Crystal record: W2Mo2STe7 (P3m1)

The starting structure is that of MoTe2 (P6_3/mmc), with 1/8 of the Te replaced by S and 1/2 of the Mo replaced by W in one ordered arrangement.

We optimised the atoms and lattice with plane-wave r2SCAN+rVV10 in VASP, keeping the symmetry. We then ran the hybrid HSE06 (VASP), LDA (GPAW) and vdW-DF3-opt2 (Quantum ESPRESSO) on the result.

Computing times, on virtual CPUs of a shared Intel Xeon server
Method | k-points | One run
r2SCAN+rVV10 (VASP) | 11×11×1 | not given
LDA (GPAW) | 11×11×1 | 4.5 min on 2 CPUs
vdW-DF3-opt2 (Quantum ESPRESSO) | 11×11×1 | not given
r2SCAN (VASP) | 11×11×1 | not given
HSE06 (VASP) | 10×10×1 | not given
One run is the wall time to compute the 12-atom cell from scratch, at fixed geometry with those k-points, plus any analysis of its bands, orbitals and charges, which differs between methods. HSE06 (VASP) takes its exact exchange from every second k-point along each axis.

The HSE06 k-mesh misses a band edge, which was reached by a step of 0.15 eV along the r2SCAN+rVV10 bands. Spin-orbit coupling is left out of the properties listed below, though the crystal holds Te and W. The formation energy's elemental references include the S8 molecule. vdW-DF3-opt2 is a nonlocal van der Waals functional of the third generation, whose exchange and kernel were fitted together to molecular dimers. vdW-DF3-opt2 typically makes a semiconductor's gap 1.2 eV too narrow.

The crystal is trigonal (P3m1). Its primitive cell in POSCAR format:
W2Mo2STe7
1.0
3.4931 0 0
-1.7465 3.0251 0
0 0 28.0616
S Mo Te W
1 2 7 2
Direct
0.3333 0.6667 0.4361
0.3333 0.6667 0.1285
0.3333 0.6667 0.618
0.3333 0.6667 0.3195
0.6667 0.3333 0.0637
0.6667 0.3333 0.1932
0.3333 0.6667 0.8083
0.6667 0.3333 0.5532
0.6667 0.3333 0.6826
0.3333 0.6667 0.9382
0.6667 0.3333 0.3852
0.6667 0.3333 0.8733

Property | Method and value
Band gap (eV) | r2SCAN+rVV10 gives 0.16, HSE06 gives 0.50, LDA gives 0.07, vdW-DF3-opt2 gives 0.06
Formation energy (eV/atom) | r2SCAN+rVV10 gives −0.267
Volume per atom (Å³) | r2SCAN+rVV10 gives 24.71